Computed properties of Mg5AuZn2 (I4/mcm)

The starting structure is a calculated one from the Alexandria database (agm005927921).

Our DFT code relaxed the cell in r2SCAN, with our DFT code's soft PAW datasets, plane waves to 500 eV, Gaussian smearing of 0.1 eV. A copy was also relaxed with PBEsol (our DFT code) and the machine-learned potential PET-OMAD-S.

Computing times, on virtual CPUs of a shared Intel Xeon server
Method | k-points | One run
r2SCAN (our DFT code) | 6×6×6 | 2.9 min on 1 CPU
r2SCAN (VASP) | 6×6×6 | not given
PBEsol (our DFT code) | 6×6×6 | 2.3 min on 1 CPU
r2SCAN+SOC (our DFT code) | 6×6×6 | 1.7 min on 4 CPUs
HSE06 (our DFT code) | 6×6×6 | 75 s on 16 CPUs
PET-OMAD-S | n/a | under 1 s on 1 CPU
One run is the wall time to compute the 16-atom cell from scratch, at fixed geometry with those k-points, plus any analysis of its bands, orbitals and charges, which differs between methods.

The density of states is a broadened average over interpolated bands, and can be 20% or more from the value at the Fermi level itself.

data_Mg5AuZn2
_symmetry_space_group_name_H-M 'I4/mcm'
_symmetry_Int_Tables_number 140
_cell_length_a 6.988
_cell_length_b 6.988
_cell_length_c 12.454
_cell_angle_alpha 90
_cell_angle_beta 90
_cell_angle_gamma 90
loop_
_atom_site_label
_atom_site_fract_x
_atom_site_fract_y
_atom_site_fract_z
Mg1 0 0 0
Mg2 0.3302 0.1698 0.1507
Zn1 0.1251 0.3749 0
Au1 0 0 0.25

At 0 K, PBEsol finds no imaginary vibration at the zone centre.

Property | Method and value
Formation energy (eV/atom) | r2SCAN gives −0.222, PBEsol gives −0.214, PET-OMAD-S gives −0.222
Bulk modulus (GPa) | PBEsol gives 56, PET-OMAD-S gives 52
Density of states within 0.4 eV of E_F (states/eV per atom) | r2SCAN gives 0.28, PBEsol gives 0.31
Shear modulus (GPa) | PBEsol gives 30, PET-OMAD-S gives 27